Relaxed structures: Pb2As3O6Br

In Pb2As3O6Br, one As atom in 12 (site 1 of 3) was replaced by Si or Sn. All runs used one cell of 48 atoms, in which the atoms and the lattice relaxed.

Pb2As3O6Br (P21/m), relaxed in HSE06:
{"group": "P2_1/m", "cell": {"a": 8.452, "b": 5.381, "c": 10.882, "beta": 106.43}, "sites": [["As", "2e", 0.2567, 0.25, 0.4134], ["As", "2e", 0.3991, 0.25, 0.8113], ["As", "2e", 0.4023, 0.25, 0.17], ["Br", "2e", 0.1891, 0.75, 0.9147], ["O", "2e", 0.2041, 0.25, 0.702], ["O", "2e", 0.2391, 0.25, 0.2421], ["O", "4f", 0.1116, 0.0104, 0.4049], ["O", "4f", 0.48, 0.5032, 0.7348], ["Pb", "2e", 0.0236, 0.75, 0.221], ["Pb", "2e", 0.1547, 0.75, 0.6045]]}

Pb2As3O6Br (P21/m), relaxed in PBEsol:
{"group": "P2_1/m", "cell": {"a": 8.369, "b": 5.369, "c": 10.523, "beta": 108.23}, "sites": [["As", "2e", 0.2632, 0.25, 0.4139], ["As", "2e", 0.3943, 0.25, 0.1585], ["As", "2e", 0.4034, 0.25, 0.8187], ["Br", "2e", 0.2059, 0.75, 0.9306], ["O", "2e", 0.201, 0.25, 0.7011], ["O", "2e", 0.2274, 0.25, 0.2308], ["O", "4f", 0.1156, 0.0074, 0.4055], ["O", "4f", 0.4822, 0.504, 0.7361], ["Pb", "2e", 0.0241, 0.75, 0.2148], ["Pb", "2e", 0.158, 0.75, 0.6105]]}

Pb2As3O6Br (P21/m), relaxed in r2SCAN:
{"group": "P2_1/m", "cell": {"a": 8.345, "b": 5.377, "c": 10.774, "beta": 107.45}, "sites": [["As", "2e", 0.2649, 0.25, 0.4167], ["As", "2e", 0.3959, 0.25, 0.1647], ["As", "2e", 0.4003, 0.25, 0.8156], ["Br", "2e", 0.1922, 0.75, 0.9238], ["O", "2e", 0.2008, 0.25, 0.7024], ["O", "2e", 0.2339, 0.25, 0.2401], ["O", "4f", 0.118, 0.0091, 0.4086], ["O", "4f", 0.4815, 0.5032, 0.7369], ["Pb", "2e", 0.0308, 0.75, 0.2207], ["Pb", "2e", 0.1572, 0.75, 0.6075]]}

Pb2As3O6Br (P21/m), relaxed in r2SCAN+rVV10:
{"group": "P2_1/m", "cell": {"a": 8.202, "b": 5.356, "c": 10.661, "beta": 108.71}, "sites": [["As", "2e", 0.279, 0.25, 0.422], ["As", "2e", 0.3914, 0.25, 0.1599], ["As", "2e", 0.3982, 0.25, 0.8201], ["Br", "2e", 0.1927, 0.75, 0.9305], ["O", "2e", 0.1933, 0.25, 0.7031], ["O", "2e", 0.2336, 0.25, 0.2406], ["O", "4f", 0.1307, 0.0075, 0.4143], ["O", "4f", 0.4793, 0.503, 0.7399], ["Pb", "2e", 0.0433, 0.75, 0.2229], ["Pb", "2e", 0.1562, 0.75, 0.611]]}

Si substituting for As (site 1 of 3) in Pb2As3O6Br (P21/m), 1 in 12, spin-polarized, relaxed in HSE06:
48
Lattice="-8.4612 5.3827 -0.0984 -8.4612 -5.3827 -0.0984 5.1364 0 10.3534" pbc="T T T"
Br -10.273 -3.903 0.673
Br -10.273 1.211 0.673
As -5.579 -3.984 1.699
As -12.429 -1.346 1.731
As -5.579 1.293 1.699
Pb -9.018 4.037 2.041
Pb -8.919 -1.346 2.068
O -7.212 -4.08 2.352
O -7.212 1.389 2.352
O -13.343 0.026 2.537
O -4.882 2.665 2.635
O -2.688 -1.346 2.768
O -5.038 -2.702 2.858
O -11.123 -1.346 2.895
O -5.038 0.011 2.858
Si -4.205 -1.346 3.2
Pb -10.993 1.184 3.897
O -8.805 -2.753 4.042
O -8.805 0.061 4.042
Pb -2.531 1.508 3.995
O -8.841 2.648 4.01
As -7.633 -4.07 4.142
O -0.38 0.043 4.108
As -7.633 1.379 4.142
As -4.172 -1.346 5.841
O -2.993 -2.642 5.999
O -11.405 -0.06 5.978
O -2.993 -0.049 5.999
As -4.148 4.037 5.98
Pb -0.729 -1.346 6.137
O -2.944 2.752 6.076
Pb -9.133 -1.346 6.198
O -9.102 1.346 7.096
O -0.641 1.346 7.194
O -6.879 -2.672 7.467
O -6.879 -0.019 7.467
O -6.872 2.714 7.463
O 1.589 -0.022 7.561
O -4.554 -1.346 7.794
O -4.566 4.037 7.755
Pb -2.839 -3.952 7.955
Pb -2.839 1.26 7.955
As -7.799 1.343 8.251
As 0.662 1.348 8.35
As -6.15 -1.346 8.487
As -6.188 4.037 8.471
Br -9.889 -1.346 9.343
Br -1.432 -1.346 9.423

Si substituting for As (site 1 of 3) in Pb2As3O6Br (P21/m), 1 in 12, spin-polarized, relaxed in PBEsol:
48
Lattice="-8.3699 5.3723 -0.0174 -8.3699 -5.3723 -0.0174 4.9851 0 9.8898" pbc="T T T"
Br -10.249 -3.879 0.602
Br -10.249 1.193 0.602
As -5.584 -4.001 1.557
As -5.584 1.315 1.557
As -12.311 -1.343 1.701
Pb -8.812 -1.343 2.011
Pb -8.937 4.029 1.964
O -7.24 -4.127 2.199
O -7.24 1.441 2.199
O -13.23 0.029 2.542
O -2.731 -1.343 2.572
O -4.86 2.657 2.559
O -5.101 -2.708 2.767
O -5.101 0.021 2.767
O -11.002 -1.343 2.894
Si -4.243 -1.343 3.055
Pb -10.937 1.194 3.79
Pb -2.567 1.493 3.808
O -0.437 0.024 3.94
O -8.807 2.662 3.922
As -7.561 -4.089 4.037
O -8.718 -2.735 3.956
O -8.718 0.049 3.956
As -7.561 1.403 4.037
As -4.218 -1.343 5.665
O -3.026 -2.653 5.792
O -3.026 -0.033 5.792
As -4.201 4.029 5.806
O -11.355 -0.046 5.857
O -2.985 2.732 5.874
Pb -9.067 -1.343 6.049
Pb -0.768 -1.343 5.974
O -9.07 1.348 6.88
O -0.7 1.338 6.897
O -6.829 -2.665 7.229
O -6.829 -0.021 7.229
O -6.829 2.714 7.25
O 1.541 -0.027 7.267
O -4.514 4.029 7.631
Pb -2.883 -3.951 7.736
O -4.489 -1.343 7.659
Pb -2.883 1.265 7.736
As -7.759 1.334 8.056
As 0.611 1.352 8.074
As -6.123 -1.343 8.314
As -6.169 4.029 8.32
Br -9.767 -1.343 9.213
Br -1.372 -1.343 9.211

Si substituting for As (site 1 of 3) in Pb2As3O6Br (P21/m), 1 in 12, spin-polarized, relaxed in r2SCAN:
48
Lattice="-8.3598 5.3816 -0.0298 -8.3598 -5.3816 -0.0298 4.9931 0 10.1601" pbc="T T T"
Br -10.161 -3.917 0.673
Br -10.161 1.226 0.673
As -5.571 -4.007 1.651
As -5.571 1.316 1.651
As -12.287 -1.345 1.768
Pb -8.769 -1.345 2.113
Pb -8.886 4.036 2.069
O -7.192 -4.109 2.345
O -7.192 1.418 2.345
O -13.206 0.024 2.589
O -4.846 2.667 2.619
O -2.677 -1.345 2.723
O -5.035 -2.703 2.802
O -5.035 0.013 2.802
O -10.982 -1.345 2.943
Si -4.201 -1.345 3.13
Pb -10.905 1.192 3.907
Pb -2.546 1.498 3.937
O -8.689 -2.746 4.082
O -0.392 0.036 4.084
O -8.689 0.056 4.082
O -8.752 2.655 4.055
As -7.529 -4.084 4.167
As -7.529 1.393 4.167
As -4.214 -1.345 5.753
O -3.034 -2.65 5.909
O -3.034 -0.041 5.909
As -4.197 4.036 5.913
O -11.351 -0.054 5.959
O -2.991 2.745 5.988
Pb -0.757 -1.345 6.099
Pb -9.054 -1.345 6.186
O -9.068 1.348 7.062
O -0.708 1.342 7.092
O -6.837 -2.674 7.42
O -6.837 -0.017 7.42
O -6.835 2.715 7.435
O 1.524 -0.024 7.465
O -4.532 4.036 7.72
O -4.512 -1.345 7.754
Pb -2.917 -3.951 7.87
Pb -2.917 1.26 7.87
As -7.766 1.338 8.228
As 0.594 1.353 8.258
As -6.105 -1.345 8.459
As -6.149 4.036 8.462
Br -9.844 -1.345 9.378
Br -1.454 -1.345 9.395

Si substituting for As (site 1 of 3) in Pb2As3O6Br (P21/m), 1 in 12, spin-polarized, relaxed in r2SCAN+rVV10:
48
Lattice="-8.2384 5.3628 0.0425 -8.2384 -5.3628 0.0425 4.8335 0 9.9357" pbc="T T T"
Br -10.032 -3.917 0.7
Br -10.032 1.236 0.7
As -5.539 -4.019 1.602
As -5.539 1.338 1.602
As -12.102 -1.341 1.805
Pb -8.736 4.022 2.107
Pb -8.598 -1.341 2.16
O -7.137 -4.132 2.341
O -7.137 1.45 2.341
O -13.023 0.022 2.631
O -4.785 2.66 2.589
O -5.01 -2.7 2.738
O -2.653 -1.341 2.705
O -5.01 0.018 2.738
O -10.804 -1.341 2.987
Si -4.187 -1.341 3.068
Pb -10.774 1.198 3.911
Pb -2.536 1.484 3.869
O -8.535 -2.733 4.11
O -0.384 0.027 4.056
O -8.535 0.052 4.11
O -8.623 2.654 4.098
As -7.391 -4.084 4.181
As -7.391 1.402 4.181
As -4.257 -1.341 5.652
O -3.085 -2.65 5.805
O -3.085 -0.032 5.805
As -4.256 4.022 5.829
O -11.294 -0.048 5.925
O -3.055 2.729 5.883
Pb -0.8 -1.341 6.04
Pb -8.975 -1.341 6.163
O -9.026 1.341 7.012
O -0.788 1.34 6.97
O 1.439 -0.023 7.348
O -6.793 -2.666 7.357
O -6.793 -0.015 7.357
O -6.8 2.705 7.39
O -4.477 -1.341 7.682
O -4.513 4.022 7.656
Pb -2.994 -3.94 7.76
Pb -2.994 1.259 7.76
As 0.51 1.354 8.138
As -7.728 1.327 8.18
As -6.061 -1.341 8.401
As -6.113 4.022 8.426
Br -1.462 -1.341 9.315
Br -9.777 -1.341 9.353

Sn substituting for As (site 1 of 3) in Pb2As3O6Br (P21/m), 1 in 12, spin-polarized, relaxed in HSE06:
48
Lattice="-8.4419 5.4384 -0.009 -8.4419 -5.4384 -0.009 5.0168 0 10.4379" pbc="T T T"
Br -2.013 1.168 0.879
Br -10.455 1.551 0.87
As -5.758 -4.207 1.751
Sn -4.05 -1.36 1.75
As -5.758 1.488 1.751
As -12.478 -1.36 1.953
Pb -9.017 -1.36 2.377
Pb -8.952 4.079 2.392
O -7.343 -4.239 2.564
O -7.343 1.52 2.564
O -5.066 -2.868 2.654
O -5.066 0.148 2.654
O -13.403 -0.027 2.757
O -4.961 2.746 2.766
O -11.158 -1.36 3.08
O -2.636 -1.36 3.17
Pb -2.695 1.194 4.067
Pb -11.136 1.525 4.058
O -8.842 -2.784 4.208
O -8.842 0.064 4.208
As -7.662 -4.088 4.348
As -7.662 1.369 4.348
O -8.875 2.658 4.347
O -0.433 0.061 4.356
As -4.173 4.079 6.043
As -4.207 -1.36 6.126
O -3.015 -2.657 6.199
Pb -9.192 -1.36 6.243
O -11.425 -0.063 6.162
O -3.015 -0.062 6.199
O -2.983 2.782 6.171
Pb -0.753 -1.36 6.332
O -9.115 1.359 7.331
O -0.674 1.36 7.34
O -6.886 -2.696 7.672
O -6.886 -0.024 7.672
O 1.54 -0.016 7.666
O -6.902 2.735 7.657
O -4.597 4.079 7.831
O -4.577 -1.36 7.915
Pb -2.844 -4.177 8.058
Pb -2.844 1.458 8.058
As -7.804 1.354 8.469
As 0.638 1.365 8.478
As -6.18 4.079 8.621
As -6.185 -1.36 8.659
Br -9.971 -1.36 9.433
Br -1.153 -1.36 9.871

Sn substituting for As (site 1 of 3) in Pb2As3O6Br (P21/m), 1 in 12, spin-polarized, relaxed in PBEsol:
48
Lattice="-8.3744 5.4239 0.0334 -8.3744 -5.4239 0.0334 4.923 0 9.9695" pbc="T T T"
Br -1.998 1.239 0.688
Br -10.372 1.473 0.722
As -5.694 -4.175 1.613
Sn -3.995 -1.356 1.613
As -5.694 1.463 1.613
As -12.373 -1.356 1.866
Pb -8.914 -1.356 2.243
Pb -8.814 4.068 2.279
O -7.316 -4.199 2.386
O -7.316 1.487 2.386
O -5.003 -2.853 2.583
O -5.003 0.141 2.583
O -13.303 -0.022 2.706
O -4.929 2.734 2.672
O -11.049 -1.356 3.017
O -2.567 -1.356 3.025
Pb -2.672 1.229 3.859
Pb -11.047 1.483 3.893
O -8.767 -2.762 4.086
O -8.767 0.05 4.086
As -7.563 -4.068 4.213
O -0.395 0.045 4.173
As -7.563 1.356 4.213
O -8.769 2.667 4.206
As -4.233 4.068 5.788
O -3.061 -2.668 5.945
As -4.259 -1.356 5.873
O -11.412 -0.046 5.935
O -3.061 -0.044 5.945
O -3.038 2.758 5.902
Pb -9.163 -1.356 6.095
Pb -0.791 -1.356 6.131
O -0.755 1.367 7.025
O -9.13 1.345 7.059
O -6.889 -2.685 7.405
O -6.889 -0.027 7.405
O 1.465 -0.02 7.352
O -6.909 2.732 7.385
O -4.573 4.068 7.628
O -4.555 -1.356 7.704
Pb -2.926 -4.151 7.801
Pb -2.926 1.439 7.801
As -7.821 1.346 8.227
As 0.553 1.366 8.194
As -6.184 -1.356 8.441
As -6.186 4.068 8.392
Br -9.9 -1.356 9.248
Br -1.293 -1.356 9.464

Sn substituting for As (site 1 of 3) in Pb2As3O6Br (P21/m), 1 in 12, spin-polarized, relaxed in r2SCAN:
48
Lattice="-8.3316 5.432 0.0312 -8.3316 -5.432 0.0312 4.9016 0 10.2584" pbc="T T T"
Br -1.931 1.225 0.782
Br -10.262 1.491 0.813
As -5.695 -4.188 1.71
Sn -3.962 -1.358 1.689
As -5.695 1.472 1.71
As -12.304 -1.358 1.951
Pb -8.836 -1.358 2.377
Pb -8.744 4.074 2.409
O -7.269 -4.197 2.548
O -7.269 1.481 2.548
O -4.977 -2.857 2.623
O -4.977 0.141 2.623
O -4.907 2.742 2.737
O -13.239 -0.026 2.768
O -10.993 -1.358 3.098
O -2.551 -1.358 3.106
Pb -2.668 1.23 3.998
Pb -11 1.486 4.029
O -8.712 -2.773 4.236
O -8.712 0.057 4.236
O -0.384 0.054 4.327
As -7.518 -4.073 4.36
As -7.518 1.357 4.36
O -8.715 2.662 4.358
As -4.217 4.074 5.936
As -4.243 -1.358 6.016
O -3.029 2.77 6.05
O -3.054 -2.663 6.079
O -11.361 -0.054 6.081
O -3.054 -0.053 6.079
Pb -9.105 -1.358 6.241
Pb -0.777 -1.358 6.277
O -0.747 1.371 7.231
O -9.079 1.345 7.262
O -6.844 -2.693 7.62
O -6.844 -0.023 7.62
O 1.464 -0.015 7.564
O -6.868 2.731 7.595
O -4.535 -1.358 7.835
O -4.563 4.074 7.758
Pb -2.934 -4.158 7.957
Pb -2.934 1.442 7.957
As -7.779 1.349 8.421
As 0.552 1.367 8.39
As -6.128 -1.358 8.619
As -6.137 4.074 8.569
Br -9.917 -1.358 9.429
Br -1.309 -1.358 9.719

Sn substituting for As (site 1 of 3) in Pb2As3O6Br (P21/m), 1 in 12, spin-polarized, relaxed in r2SCAN+rVV10:
48
Lattice="-8.1503 5.4089 0.1637 -8.1503 -5.4089 0.1637 4.6304 0 10.004" pbc="T T T"
Br -1.837 1.252 0.726
Br -9.988 1.453 0.889
As -5.61 -4.158 1.734
Sn -3.841 -1.352 1.652
As -5.61 1.454 1.734
As -12.004 -1.352 2.054
Pb -8.527 -1.352 2.527
O -4.836 -2.842 2.628
O -4.836 0.137 2.628
Pb -8.446 4.057 2.557
O -7.126 -4.153 2.658
O -7.126 1.449 2.658
O -4.787 2.731 2.726
O -12.938 -0.027 2.889
O -2.438 -1.352 3.069
O -10.699 -1.352 3.204
Pb -2.644 1.241 3.931
Pb -10.794 1.464 4.094
O -0.31 0.043 4.339
O -8.459 -2.747 4.4
O -8.459 0.043 4.4
As -7.279 -4.055 4.492
As -7.279 1.351 4.492
O -8.46 2.661 4.503
As -4.375 4.057 5.819
O -3.215 -2.664 5.928
As -4.392 -1.352 5.895
O -3.215 -0.041 5.928
O -3.2 2.747 5.902
O -11.35 -0.043 6.065
Pb -0.895 -1.352 6.215
Pb -9.049 -1.352 6.323
O -0.951 1.367 7.131
O -9.101 1.337 7.294
O 1.248 -0.014 7.465
O -6.873 -2.683 7.645
O -6.873 -0.022 7.645
O -6.903 2.718 7.629
O -4.573 -1.352 7.74
O -4.611 4.057 7.67
Pb -3.148 -4.133 7.817
Pb -3.148 1.428 7.817
As 0.336 1.368 8.299
As -7.814 1.337 8.462
As -6.109 -1.352 8.619
As -6.126 4.057 8.573
Br -9.897 -1.352 9.498
Br -1.515 -1.352 9.592
